Relaxed structures: LuScO3

In LuScO3, every Lu atom was replaced by Y, In or La. Each began in the structure of LuScO3, and the atoms and the lattice relaxed within its symmetry.

LuScO3 (P3m1), relaxed in WC (GPAW):
{"group": "P3m1", "cell": {"a": 3.464, "c": 5.639}, "sites": [["Lu", "1c", "2/3", "1/3", 0.2349], ["O", "1a", 0, 0, 0.3662], ["O", "1b", "1/3", "2/3", 0.9997], ["O", "1c", "2/3", "1/3", 0.6612], ["Sc", "1a", 0, 0, 0.738]]}

LuScO3 (P3m1), relaxed in r2SCAN (GPAW):
{"group": "P3m1", "cell": {"a": 3.474, "c": 5.693}, "sites": [["Lu", "1c", "2/3", "1/3", 0.2347], ["O", "1a", 0, 0, 0.3661], ["O", "1b", "1/3", "2/3", 0.001], ["O", "1c", "2/3", "1/3", 0.6614], ["Sc", "1a", 0, 0, 0.7368]]}

YScO3 (P3m1), unstable to distortion according to a learned potential, relaxed in WC (GPAW):
{"group": "P3m1", "cell": {"a": 3.507, "c": 5.65}, "sites": [["O", "1a", 0, 0, 0.3688], ["O", "1b", "1/3", "2/3", 0.0011], ["O", "1c", "2/3", "1/3", 0.6671], ["Sc", "1a", 0, 0, 0.7333], ["Y", "1c", "2/3", "1/3", 0.2297]]}

YScO3 (P3m1), unstable to distortion according to a learned potential, relaxed in r2SCAN (GPAW):
{"group": "P3m1", "cell": {"a": 3.522, "c": 5.719}, "sites": [["O", "1a", 0, 0, 0.3694], ["O", "1b", "1/3", "2/3", 0.002], ["O", "1c", "2/3", "1/3", 0.6678], ["Sc", "1a", 0, 0, 0.7317], ["Y", "1c", "2/3", "1/3", 0.2291]]}

InScO3 (P3m1), relaxed in PBEsol (VASP):
{"group": "P3m1", "cell": {"a": 3.371, "c": 5.95}, "sites": [["In", "1c", "2/3", "1/3", 0.2206], ["O", "1a", 0, 0, 0.3643], ["O", "1b", "1/3", "2/3", 0.0019], ["O", "1c", "2/3", "1/3", 0.6716], ["Sc", "1a", 0, 0, 0.7416]]}

InScO3 (P3m1), relaxed in WC (GPAW):
{"group": "P3m1", "cell": {"a": 3.364, "c": 5.939}, "sites": [["In", "1c", "2/3", "1/3", 0.2211], ["O", "1a", 0, 0, 0.3641], ["O", "1b", "1/3", "2/3", 0.0014], ["O", "1c", "2/3", "1/3", 0.6713], ["Sc", "1a", 0, 0, 0.7421]]}

InScO3 (P3m1), relaxed in r2SCAN (GPAW):
{"group": "P3m1", "cell": {"a": 3.372, "c": 5.965}, "sites": [["In", "1c", "2/3", "1/3", 0.2219], ["O", "1a", 0, 0, 0.3627], ["O", "1b", "1/3", "2/3", 0.0031], ["O", "1c", "2/3", "1/3", 0.6708], ["Sc", "1a", 0, 0, 0.7415]]}

LaScO3 (P3m1), unstable to distortion according to a learned potential, relaxed in WC (GPAW):
{"group": "P3m1", "cell": {"a": 3.681, "c": 5.784}, "sites": [["La", "1c", "2/3", "1/3", 0.2127], ["O", "1a", 0, 0, 0.381], ["O", "1b", "1/3", "2/3", 0.9967], ["O", "1c", "2/3", "1/3", 0.6864], ["Sc", "1a", 0, 0, 0.7232]]}

InScO3 (P3m1), held on the lattice of LuScO3, relaxed in PBEsol (VASP):
{"group": "P3m1", "cell": {"a": 3.468, "c": 5.642}, "sites": [["In", "1c", "2/3", "1/3", 0.2264], ["O", "1a", 0, 0, 0.3598], ["O", "1b", "1/3", "2/3", 0.0021], ["O", "1c", "2/3", "1/3", 0.6705], ["Sc", "1a", 0, 0, 0.7413]]}

InScO3 (P3m1), held on the lattice of LuScO3, relaxed in WC (GPAW):
{"group": "P3m1", "cell": {"a": 3.464, "c": 5.639}, "sites": [["In", "1c", "2/3", "1/3", 0.227], ["O", "1a", 0, 0, 0.3596], ["O", "1b", "1/3", "2/3", 0.0017], ["O", "1c", "2/3", "1/3", 0.6701], ["Sc", "1a", 0, 0, 0.7416]]}

InScO3 (P3m1), held on the lattice of LuScO3, relaxed in r2SCAN (GPAW):
{"group": "P3m1", "cell": {"a": 3.474, "c": 5.693}, "sites": [["In", "1c", "2/3", "1/3", 0.2276], ["O", "1a", 0, 0, 0.3592], ["O", "1b", "1/3", "2/3", 0.0041], ["O", "1c", "2/3", "1/3", 0.6694], ["Sc", "1a", 0, 0, 0.7398]]}
